Crystal record: TaSn2GeO8 (I-42m)

TaSn2GeO8 was derived from Zr3GeO8 (I-42m) by replacing Zr by Sn, then replacing 33.3% of the Sn by Ta in an ordered pattern.

How was it computed?
VASP relaxed the cell in PBE, with PBE PAW potentials (O, Ge_d, Sn_d, Ta_pv), a 520 eV cutoff, Gaussian smearing of 0.1 eV. A copy was also relaxed with the machine-learned potential MACE-MPA-0.

Computing times, on virtual CPUs of a shared server
Method | k-points | One run
PBE (VASP) | 9×9×9 | 2.8 min on 6 CPUs
MACE-MPA-0 | n/a | under 1 s on 1 CPU
One run is the wall time to compute the 12-atom cell from scratch, at fixed geometry with those k-points, plus any analysis of its bands, orbitals and charges, which differs between methods.

A machine-learned potential finds that this structure, once disturbed, distorts and gains at least 16 meV per atom. The density of states is a broadened average over interpolated bands, and can be 20% or more from the value at the Fermi level itself.

Where are the atoms?
The crystal is tetragonal (I-42m). Its primitive cell in fractional coordinates:
a, b, c = 6.352, 6.352, 6.352 Å; α, β, γ = 133.22°, 133.22°, 68.3°
O 0.1572 0.5377 0
O 0.4623 0.4623 0.6195
O 0.8428 0.8428 0.3805
O 0.5377 0.1572 0
O 0.8686 0.3062 0
O 0.6938 0.6938 0.5624
O 0.1314 0.1314 0.4376
O 0.3062 0.8686 0
Ge 0 0 0
Ta 0.5 0.5 0
Sn 0.25 0.75 0.5
Sn 0.75 0.25 0.5

What does the calculation predict?
Formation energy (eV/atom): PBE gives −1.795, MACE-MPA-0 gives −2.013
Volume per atom (Å³): PBE gives 11.14, MACE-MPA-0 gives 11.35
Density of states within 0.4 eV of E_F (states/eV per atom): PBE gives 0.19

It has no band gap in PBE, and the states at the Fermi level are mainly Ta d, Sn s and O p.

What is known of its stability?
At 0 K, MACE-MPA-0 finds it unstable, with imaginary vibration at the zone centre (down to 27i cm⁻¹).